Relaxed structures: InGaSe2

Films of InGaSe2 with (110) faces were cut to different thicknesses. Each has the bulk's composition, and bare surfaces. Indices refer to the conventional cell of the ordered crystal (P4/mmm). On the cubic axes of the simpler crystal in which Ga and In aren't told apart, (110) is of the type {100}. The in-plane lattice was held at the bulk's, and all atoms relaxed.

InGaSe2 (P4/mmm), relaxed in PBEsol (Quantum ESPRESSO):
{"group": "P4/mmm", "cell": {"a": 3.974, "c": 5.668}, "sites": [["Ga", "1d", 0.5, 0.5, 0.5], ["In", "1a", 0, 0, 0], ["Se", "1b", 0, 0, 0.5], ["Se", "1c", 0.5, 0.5, 0]]}

The (110) surface of InGaSe2 (P4/mmm), 5.7 Å film, relaxed in PBEsol (Quantum ESPRESSO):
8
Lattice="5.6671 0 0 0 5.6181 0 0 0 15.8345" pbc="T T F"
Se 0 0 6.355
Se 2.834 2.809 6.465
Ga 2.834 0 6.745
In 0 2.809 6.69
In 0 0 9.144
Ga 2.834 2.809 9.09
Se 2.834 0 9.369
Se 0 2.809 9.479

The (110) surface of InGaSe2 (P4/mmm), 8.5 Å film, relaxed in PBEsol (Quantum ESPRESSO):
12
Lattice="5.6671 0 0 0 5.6181 0 0 0 18.6689" pbc="T T F"
Se 0 0 6.384
In 0 2.809 6.494
Se 2.834 2.809 6.463
Ga 2.834 0 6.622
In 0 0 9.334
Se 2.834 0 9.334
Se 0 2.809 9.334
Ga 2.834 2.809 9.334
Ga 2.834 0 12.047
In 0 2.809 12.175
Se 2.834 2.809 12.206
Se 0 0 12.285

The (110) surface of InGaSe2 (P4/mmm), 11.3 Å film, relaxed in PBEsol (Quantum ESPRESSO):
16
Lattice="5.6671 0 0 0 5.6181 0 0 0 21.5034" pbc="T T F"
Se 0 0 6.292
Se 2.834 2.809 6.431
In 0 2.809 6.499
Ga 2.834 0 6.63
In 0 0 9.117
Ga 2.834 2.809 9.134
Se 2.834 0 9.291
Se 0 2.809 9.309
Se 0 0 12.194
Se 2.834 2.809 12.212
Ga 2.834 0 12.369
In 0 2.809 12.386
Ga 2.834 2.809 14.873
In 0 0 15.004
Se 2.834 0 15.072
Se 0 2.809 15.211
